Computed properties of Cu2HgSnS2Se2 (C2)

The starting structure is a calculated one from the Open Quantum Materials Database.

Method
We optimised the atoms and lattice with plane-wave r2SCAN in VASP, keeping the symmetry. We then ran the hybrid HSE06 (VASP) on the result. For comparison we relaxed it with PBEsol (VASP).

Computing times, on virtual CPUs of a shared AMD EPYC server
Method | k-points | One run
r2SCAN (VASP) | 5×5×5 | not given
r2SCAN (GPAW) | 5×5×5 | 7.4 min on 6 CPUs
PBEsol (VASP) | 5×5×5 | not given
TPSS (VASP) | 5×5×5 | not given
HSE06 (VASP) | 3×3×3 | not given
One run is the wall time to compute the 8-atom cell from scratch, at fixed geometry with those k-points, plus any analysis of its bands, orbitals and charges, which differs between methods.

Spin-orbit coupling is left out of the properties listed below, though the crystal holds Hg. The formation energy's elemental references include the S8 molecule.

Structure
The crystal is monoclinic (C2). Its primitive cell in POSCAR format:
Cu2HgSnS2Se2
1.0
6.2734 -2.86 -0.0051
6.2734 2.86 -0.0051
-2.5748 0 5.1234
S Cu Se Sn Hg
2 2 2 1 1
Direct
0.896 0.3818 0.3974
0.6182 0.104 0.6026
0.2516 0.2484 0.2793
0.7516 0.7484 0.7207
0.3833 0.9059 0.8847
0.0941 0.6167 0.1153
0.9883 0.0117 0.5
0.5039 0.4961 0

Cu has 2 S at 2.28 and 2 Se at 2.45 Å; Sn has 2 S at 2.46 and 2 Se at 2.57 Å; Hg has 2 S at 2.60 and 2 Se at 2.67 Å.

Properties
Band gap (eV): r2SCAN gives 0.00, HSE06 gives 0.54, PBEsol gives 0.00
Formation energy (eV/atom): r2SCAN gives −0.361, PBEsol gives −0.295
Volume per atom (Å³): r2SCAN gives 22.97, PBEsol gives 22.48

It has no band gap in r2SCAN. GAM in the program VASP disagrees on the volume per atom, giving 25.14 Å³.

Stability
At 0 K, the machine-learned potential PET-OMAD-S finds no imaginary vibration in a supercell of 64 atoms.